Relaxed structures: MgTiFe4

In MgTiFe4, one Ti atom in 4 was replaced by Mn, Zr or Nb. All runs used one cell of 24 atoms, in which the atoms and the lattice relaxed.

Mn substituting for Ti in MgTiFe4 (F-43m), 1 in 4, spin-polarized, relaxed in r2SCAN (doubtful):
{"group": "P-43m", "cell": {"a": 6.904}, "sites": [["Fe", "4e", 0.376, 0.376, 0.624], ["Fe", "12i", 0.1263, 0.1263, 0.6258], ["Mg", "4e", 0.2467, 0.2467, 0.2467], ["Mn", "1a", 0, 0, 0], ["Ti", "3c", 0, 0.5, 0.5]]}

Mn substituting for Ti in MgTiFe4 (F-43m), 1 in 4, spin-polarized, relaxed in PBEsol (doubtful):
{"group": "P-43m", "cell": {"a": 6.653}, "sites": [["Fe", "4e", 0.3755, 0.3755, 0.6245], ["Fe", "12i", 0.1249, 0.1249, 0.6253], ["Mg", "4e", 0.2462, 0.2462, 0.2462], ["Mn", "1a", 0, 0, 0], ["Ti", "3c", 0, 0.5, 0.5]]}

Mn substituting for Ti in MgTiFe4 (F-43m), 1 in 4, spin-polarized, relaxed in r2SCAN+rVV10 (doubtful):
{"group": "P-43m", "cell": {"a": 6.875}, "sites": [["Fe", "4e", 0.3761, 0.3761, 0.6239], ["Fe", "12i", 0.1262, 0.1262, 0.6258], ["Mg", "4e", 0.2467, 0.2467, 0.2467], ["Mn", "1a", 0, 0, 0], ["Ti", "3c", 0, 0.5, 0.5]]}

Zr substituting for Ti in MgTiFe4 (F-43m), 1 in 4, spin-polarized, relaxed in r2SCAN (doubtful):
{"group": "P-43m", "cell": {"a": 6.926}, "sites": [["Fe", "4e", 0.3752, 0.3752, 0.6248], ["Fe", "12i", 0.1272, 0.1272, 0.6229], ["Mg", "4e", 0.2527, 0.2527, 0.2527], ["Ti", "3c", 0, 0.5, 0.5], ["Zr", "1a", 0, 0, 0]]}

Zr substituting for Ti in MgTiFe4 (F-43m), 1 in 4, spin-polarized, relaxed in PBEsol (doubtful):
{"group": "P-43m", "cell": {"a": 6.709}, "sites": [["Fe", "4e", 0.3758, 0.3758, 0.6242], ["Fe", "12i", 0.1263, 0.1263, 0.6218], ["Mg", "4e", 0.2528, 0.2528, 0.2528], ["Ti", "3c", 0, 0.5, 0.5], ["Zr", "1a", 0, 0, 0]]}

Zr substituting for Ti in MgTiFe4 (F-43m), 1 in 4, spin-polarized, relaxed in r2SCAN+rVV10 (doubtful):
{"group": "P-43m", "cell": {"a": 6.899}, "sites": [["Fe", "4e", 0.3753, 0.3753, 0.6247], ["Fe", "12i", 0.1271, 0.1271, 0.6228], ["Mg", "4e", 0.2527, 0.2527, 0.2527], ["Ti", "3c", 0, 0.5, 0.5], ["Zr", "1a", 0, 0, 0]]}

Nb substituting for Ti in MgTiFe4 (F-43m), 1 in 4, spin-polarized, relaxed in r2SCAN (doubtful):
{"group": "P-43m", "cell": {"a": 6.876}, "sites": [["Fe", "4e", 0.3745, 0.3745, 0.6255], ["Fe", "12i", 0.1247, 0.1247, 0.6249], ["Mg", "4e", 0.2517, 0.2517, 0.2517], ["Nb", "1a", 0, 0, 0], ["Ti", "3c", 0, 0.5, 0.5]]}

Nb substituting for Ti in MgTiFe4 (F-43m), 1 in 4, spin-polarized, relaxed in PBEsol (doubtful):
{"group": "P-43m", "cell": {"a": 6.685}, "sites": [["Fe", "4e", 0.3751, 0.3751, 0.6249], ["Fe", "12i", 0.1245, 0.1245, 0.6248], ["Mg", "4e", 0.2518, 0.2518, 0.2518], ["Nb", "1a", 0, 0, 0], ["Ti", "3c", 0, 0.5, 0.5]]}

Nb substituting for Ti in MgTiFe4 (F-43m), 1 in 4, spin-polarized, relaxed in r2SCAN+rVV10 (doubtful):
{"group": "P-43m", "cell": {"a": 6.842}, "sites": [["Fe", "4e", 0.3749, 0.3749, 0.6251], ["Fe", "12i", 0.1246, 0.1246, 0.6247], ["Mg", "4e", 0.2517, 0.2517, 0.2517], ["Nb", "1a", 0, 0, 0], ["Ti", "3c", 0, 0.5, 0.5]]}
